Ti3Ru3GeSi2 (P-62m)

Ti3Ru3GeSi2 was modelled from Ti3Pd3GeSi2 (P-62m) by replacing Pd by Ru.

Method
r2SCAN: meta-GGA DFT (our DFT code), gave the structure
HSE06: hybrid DFT (our DFT code), at the r2SCAN geometry
PBEsol: plane-wave DFT (our DFT code), relaxed for itself
PET-OMat-S: machine-learned potential, relaxed for itself

Computing times, on virtual CPUs of a shared AMD EPYC server
Method | k-points | One run
r2SCAN (our DFT code) | 6×6×9 | 62 s on 1 CPU
PBEsol (our DFT code) | 6×6×9 | 36 s on 1 CPU
MS2 (GPAW) | 6×6×9 | not given
OFR2 (VASP) | 6×6×9 | not given
HSE06 (our DFT code) | 6×6×9 | 61 s on 6 CPUs
PET-OMat-S | n/a | under 1 s on 1 CPU
One run is the wall time to compute the 9-atom cell from scratch, at fixed geometry with those k-points, plus any analysis of its bands, orbitals and charges, which differs between methods.

A machine-learned potential finds that this structure, once disturbed, distorts and gains at least 37 meV per atom. HSE06 tends to make a metal's bands too wide and its moments too large, so a GGA is often nearer to measurement. The density of states is a broadened average over interpolated bands, and can be 20% or more from the value at the Fermi level itself.

Properties
Property | r2SCAN | HSE06 | PBEsol | PET-OMat-S
Formation energy (eV/atom) | −0.786 | n/a | −0.774 | −0.732
Volume per atom (Å³) | 14.53 | n/a | 14.31 | 14.76
Bulk modulus (GPa) | n/a | n/a | 211 | 188
Density of states at E_F (states/eV per atom) | 0.53 | 0.42 | 0.58 | n/a
Shear modulus (GPa) | n/a | n/a | 90 | 73
Debye temperature from elasticity (K) | n/a | n/a | 478 | 432

It has no band gap in r2SCAN, and the states at the Fermi level are mainly Ti d and Ru d. It has none in HSE06 either.

Stability
At 0 K, PBEsol finds no imaginary vibration at the zone centre, though PET-OMat-S finds it unstable, with imaginary vibration in a supercell of 72 atoms (down to 116i cm⁻¹).

Structure
{"space_group": "P-62m (No. 189)", "abc_angstrom": [6.427, 6.427, 3.654], "angles": [90, 90, 120], "sites": [["Si", "2d", 0.3333, 0.6667, 0.5], ["Ti", "3f", 0, 0.5741, 0], ["Ge", "1a", 0, 0, 0], ["Ru", "3g", 0, 0.2562, 0.5]]}